Trigonal NbMn6O12 from first principles

The starting structure is that of In6WO12 (R-3), with In replaced by Mn, and W replaced by Nb.

VASP relaxed the atoms and the lattice in PBE+U, with PBE PAW potentials (O, Mn_pv, Nb_pv), a 520 eV cutoff, Gaussian smearing of 0.05 eV, U = 3.9 eV on Mn d and 4×4×4 k-points along the computed cell's own vectors. r2SCAN was run once at that geometry, with no U, from the same starting spins. The spins are collinear and spin–orbit coupling is left out, so no moment has an orbital part. An atom's moment is the part within a sphere round it, so the atoms' moments needn't add up to the cell's. In a test, such moments on V to Ni lay typically 0.2 to 0.4 μB from measured ordered moments. In a test, a search of spin orders like the one below ended with antiparallel spins for three in four known antiferromagnets, and with parallel ones for seven in eight ferromagnets.

Computing times, on virtual CPUs of a shared server
Method | k-points | Work | Runs | Total CPU time
PBE+U (VASP) | 4×4×4 | 1 cell of 19 atoms, relaxed | 8 | 96 min
r2SCAN (VASP) | 4×4×4 | 1 cell of 19 atoms, fixed geometry | 1 | 21 min
A total includes any relaxation, mostly from another method's geometry, and further runs for band edges, spin states, other properties or references, whose cells and meshes can differ.

In a metal, r2SCAN tends to overstate moments. The PBE+U formation energy is against the pure elements, each relaxed by the same method but with no U on Mn. It includes the fitted corrections of Wang et al. (2021) that the Materials Project uses: −0.687 eV for each O and −1.668 eV for each Mn. In a test on known compounds, such values lay typically 0.05 eV per atom from measured enthalpies, and over 0.18 in one case of ten. It doesn't show whether the crystal is stable against other compounds.

The crystal is trigonal (R-3). Its 19-atom cell in JSON:
{"lattice_angstrom": [[4.6015, 2.6567, 2.8012], [-4.6015, 2.6567, 2.8012], [0.0, -5.3133, 2.8012]], "species": ["O", "O", "O", "O", "O", "O", "O", "O", "O", "O", "O", "O", "Mn", "Mn", "Mn", "Mn", "Mn", "Mn", "Nb"], "fractional": [[0.4027, 0.5983, 0.8219], [0.5983, 0.8219, 0.4027], [0.8219, 0.4027, 0.5983], [0.5973, 0.4017, 0.1781], [0.4017, 0.1781, 0.5973], [0.1781, 0.5973, 0.4017], [0.9559, 0.1191, 0.3176], [0.6824, 0.0441, 0.8809], [0.8809, 0.6824, 0.0441], [0.0441, 0.8809, 0.6824], [0.3176, 0.9559, 0.1191], [0.1191, 0.3176, 0.9559], [0.1352, 0.322, 0.6076], [0.322, 0.6076, 0.1352], [0.6076, 0.1352, 0.322], [0.8648, 0.678, 0.3924], [0.678, 0.3924, 0.8648], [0.3924, 0.8648, 0.678], [0.0, 0.0, 0.0]]}

Spin moments in μB, in the same order of atoms:
PBE+U: −0.16 −0.16 −0.16 −0.16 −0.16 −0.16 −0.07 −0.07 −0.07 −0.07 −0.07 −0.07 3.95 3.95 3.95 3.95 3.95 3.95 0.14
r2SCAN: −0.08 −0.08 −0.08 −0.08 −0.08 −0.08 0.00 0.00 0.00 0.00 0.00 0.00 3.77 3.77 3.77 3.77 3.77 3.77 0.16

Property | Method and value
Net spin moment of the 19-atom cell | PBE+U gives 23.00 μB, r2SCAN gives 22.99 μB
Formation energy | PBE+U gives −2.086 eV/atom
Volume | PBE+U gives 10.81 Å³ per atom

In PBE+U the state given has parallel spins, and no gap or one of under 0.1 eV. Its spins started with sizes of 5 μB on Mn and 0.6 μB on Nb. The crystal was first relaxed from a start with parallel spins, and two other patterns of signs were then tried at that geometry. The first state is the one given. The nearest other had antiparallel spins that cancel, and lay 90 meV per atom of Mn above it. An order that wasn't tried may lie lower. The relaxation kept the symmetry of the atoms and their starting spins. Any distortions of under 0.02 Å were then averaged out.